Crystal record: NaLiTa2O6 (Pmm2)

NaLiTa2O6 was derived from KLiTa2O6 (Pmm2; itself made from KNbO3 by substitution) by replacing K by Na.

Method
We optimised the atoms and lattice with plane-wave PBE in VASP, keeping the symmetry. For comparison we relaxed it with the machine-learned potential SevenNet-0.

Computing times, on virtual CPUs of a shared server
Method | k-points | One run
PBE (VASP) | 7×3×7 | 1.9 min on 1 CPU
SevenNet-0 | n/a | under 1 s on 1 CPU
One run is the wall time to compute the 10-atom cell from scratch, at fixed geometry with those k-points, plus any analysis of its bands, orbitals and charges, which differs between methods.

Properties
Property | PBE | SevenNet-0
Band gap (eV) | 2.22 | n/a
Formation energy (eV/atom) | −2.663 | −2.678
Volume per atom (Å³) | 12.69 | 12.69
Bulk modulus (GPa) | n/a | 154
Harmonic-mean electron mass (m_e) | 0.478 | n/a

In PBE the gap is indirect; the valence edge is mainly O p; the conduction edge is mainly Ta d.

Stability
At 0 K, SevenNet-0 finds it unstable, with imaginary vibration in a supercell of 40 atoms (down to 66i cm⁻¹).

Structure
The crystal is orthorhombic (Pmm2). Its primitive cell in JSON:
{"lattice_angstrom": [[0.0, 3.9675, 0.0], [7.9537, 0.0, 0.0], [0.0, 0.0, -4.0207]], "species": ["Li", "O", "O", "O", "O", "O", "O", "Na", "Ta", "Ta"], "fractional": [[0.5, 0.0, 0.2131], [0.0, 0.0, 0.0762], [0.5, 0.7589, 0.0678], [0.0, 0.7376, 0.5543], [0.0, 0.5, 0.0621], [0.5, 0.2411, 0.0678], [0.0, 0.2624, 0.5543], [0.5, 0.5, 0.4951], [0.0, 0.7482, 0.0198], [0.0, 0.2518, 0.0198]]}

Li has 4 O at 2.00 to 2.06 Å.